Relaxed structures: HfNi2Sb

Biaxial strain was applied to HfNi2Sb in the (11-20) plane. Positive strain is tensile. Indices refer to the conventional cell of the ordered crystal (P63/mmc). The atoms and the rest of the lattice relaxed, so that the only stress is the imposed one.

HfNi2Sb (P63/mmc), -1.5% biaxial strain in the (11-20) plane, relaxed in PBE (VASP):
{"group": "Cmcm", "cell": {"a": 4.278, "b": 7.194, "c": 8.144}, "sites": [["Hf", "4c", 0, 0.3304, 0.75], ["Ni", "8f", 0, 0.3362, 0.0959], ["Sb", "4a", 0, 0, 0]]}

HfNi2Sb (P63/mmc), +1.5% biaxial strain in the (11-20) plane, relaxed in PBE (VASP):
{"group": "Cmcm", "cell": {"a": 4.154, "b": 7.413, "c": 8.392}, "sites": [["Hf", "4c", 0, 0.3371, 0.25], ["Ni", "8f", 0, 0.3296, 0.5985], ["Sb", "4a", 0, 0, 0]]}

HfNi2Sb (P63/mmc), +3% biaxial strain in the (11-20) plane, relaxed in PBE (VASP):
{"group": "Cmcm", "cell": {"a": 4.089, "b": 7.523, "c": 8.516}, "sites": [["Hf", "4c", 0, 0.3418, 0.25], ["Ni", "8f", 0, 0.3249, 0.6002], ["Sb", "4a", 0, 0, 0]]}

HfNi2Sb (P63/mmc), +3% biaxial strain in the (11-20) plane, other dimensions held, relaxed in PBE (VASP):
{"group": "Cmcm", "cell": {"a": 4.217, "b": 7.523, "c": 8.516}, "sites": [["Hf", "4c", 0, 0.3371, 0.25], ["Ni", "8f", 0, 0.3293, 0.5994], ["Sb", "4a", 0, 0, 0]]}
